RuFeO3 (R3c)

This crystal was modelled from BiFeO3 (R3c) by replacing Bi by Ru.

How was it computed?
PBEsol: plane-wave DFT (VASP), gave the structure
CHGNet 0.3.0: machine-learned potential, relaxed for itself
r2SCAN: meta-GGA DFT (GPAW), at the PBEsol geometry

Computing times, on virtual CPUs of a shared Intel Xeon server
Method | k-points | One run
PBEsol (VASP) | 7×7×7 | not given
r2SCAN (GPAW) | 7×7×7 | 8.2 min on 8 CPUs
CHGNet 0.3.0 | n/a | under 1 s on 1 CPU
One run is the wall time to compute the 10-atom cell from scratch, at fixed geometry with those k-points, plus any analysis of its bands, orbitals and charges, which differs between methods.

The cell's proportions changed by 23% as it relaxed. PBEsol often misses the gap of magnetic compounds like this one. The density of states is a broadened average over interpolated bands, and can be 20% or more from the value at the Fermi level itself. Bulk RuFeO3 was computed with parallel spins. At its relaxed geometry under PBEsol, one antiparallel start ends within 15 meV per magnetic atom, so the true order is left open.

What does the calculation predict?
Property | Method and value
Formation energy (eV/atom) | PBEsol gives −1.073
Spin moment per atom (μB) | PBEsol gives 0.73, r2SCAN gives 0.80
Volume per atom (Å³) | PBEsol gives 9.75, CHGNet 0.3.0 gives 10.79
Bulk modulus (GPa) | CHGNet 0.3.0 gives 150
Density of states at E_F (states/eV per atom) | PBEsol gives 0.58, r2SCAN gives 0.44

It has no band gap in PBEsol, and the states at the Fermi level are mainly Fe d and Ru d. PBEsol+DMFT in the program w2dynamics has no result, as it moved more charge than its fixed density allows.

What is known of its stability?
At 0 K, CHGNet 0.3.0 finds no imaginary vibration in a supercell of 80 atoms.

Where are the atoms?
data_RuFeO3
_symmetry_space_group_name_H-M 'R3c'
_symmetry_Int_Tables_number 161
_cell_length_a 4.826
_cell_length_b 4.826
_cell_length_c 14.501
_cell_angle_alpha 90
_cell_angle_beta 90
_cell_angle_gamma 120
loop_
_atom_site_label
_atom_site_fract_x
_atom_site_fract_y
_atom_site_fract_z
O1 0.018 0.3404 0.2818
Fe1 0 0 0.2074
Ru1 0 0 0.0229